Relaxed structures: Sr2ScNbO6

In Sr2ScNbO6, every Sc atom was replaced by Ti, Ga, La or Bi. Each began in the structure of Sr2ScNbO6, and the atoms and the lattice relaxed within its symmetry.

Sr2GaNbO6 (P4/mmm), unstable to distortion according to a learned potential, relaxed in PBEsol (VASP):
{"group": "P4/mmm", "cell": {"a": 3.951, "c": 7.94}, "sites": [["Ga", "1d", 0.5, 0.5, 0.5], ["Nb", "1c", 0.5, 0.5, 0], ["O", "2e", 0, 0.5, 0.5], ["O", "2f", 0, 0.5, 0], ["O", "2h", 0.5, 0.5, 0.2447], ["Sr", "2g", 0, 0, 0.282]]}

Sr2GaNbO6 (P4/mmm), held on the lattice of Sr2ScNbO6, relaxed in PBEsol (VASP):
{"group": "P4/mmm", "cell": {"a": 4.03, "c": 8.107}, "sites": [["Ga", "1d", 0.5, 0.5, 0.5], ["Nb", "1c", 0.5, 0.5, 0], ["O", "2e", 0, 0.5, 0.5], ["O", "2f", 0, 0.5, 0], ["O", "2h", 0.5, 0.5, 0.2422], ["Sr", "2g", 0, 0, 0.2832]]}
